Relaxed structures: Rb2Mg2SbBi

A uniaxial stress strained Rb2Mg2SbBi along [001]. Positive strain is tensile. The atoms and the rest of the lattice relaxed, so that the only stress is the imposed one.

Rb2Mg2SbBi (P4mm), -2% uniaxial strain along [001], relaxed in PBE (VASP):
{"group": "P4mm", "cell": {"a": 4.986, "c": 8.562}, "sites": [["Bi", "1a", 0, 0, 0.8055], ["Mg", "2c", 0, 0.5, 0.0033], ["Rb", "1a", 0, 0, 0.3474], ["Rb", "1b", 0.5, 0.5, 0.6489], ["Sb", "1b", 0.5, 0.5, 0.1916]]}

Rb2Mg2SbBi (P4mm), -1% uniaxial strain along [001], relaxed in PBE (VASP):
{"group": "P4mm", "cell": {"a": 4.974, "c": 8.649}, "sites": [["Bi", "1a", 0, 0, 0.8062], ["Mg", "2c", 0, 0.5, 0.0033], ["Rb", "1a", 0, 0, 0.3469], ["Rb", "1b", 0.5, 0.5, 0.6494], ["Sb", "1b", 0.5, 0.5, 0.1911]]}

Rb2Mg2SbBi (P4mm), +1% uniaxial strain along [001], relaxed in PBE (VASP):
{"group": "P4mm", "cell": {"a": 4.955, "c": 8.824}, "sites": [["Bi", "1a", 0, 0, 0.8078], ["Mg", "2c", 0, 0.5, 0.0032], ["Rb", "1a", 0, 0, 0.3452], ["Rb", "1b", 0.5, 0.5, 0.651], ["Sb", "1b", 0.5, 0.5, 0.1895]]}

Rb2Mg2SbBi (P4mm), +2% uniaxial strain along [001], relaxed in PBE (VASP):
{"group": "P4mm", "cell": {"a": 4.946, "c": 8.911}, "sites": [["Bi", "1a", 0, 0, 0.8087], ["Mg", "2c", 0, 0.5, 0.0032], ["Rb", "1a", 0, 0, 0.344], ["Rb", "1b", 0.5, 0.5, 0.6522], ["Sb", "1b", 0.5, 0.5, 0.1886]]}

Rb2Mg2SbBi (P4mm), +2% uniaxial strain along [001], other dimensions held, relaxed in PBE (VASP):
{"group": "P4mm", "cell": {"a": 4.964, "c": 8.911}, "sites": [["Bi", "1a", 0, 0, 0.8093], ["Mg", "2c", 0, 0.5, 0.0032], ["Rb", "1a", 0, 0, 0.3433], ["Rb", "1b", 0.5, 0.5, 0.6532], ["Sb", "1b", 0.5, 0.5, 0.1879]]}
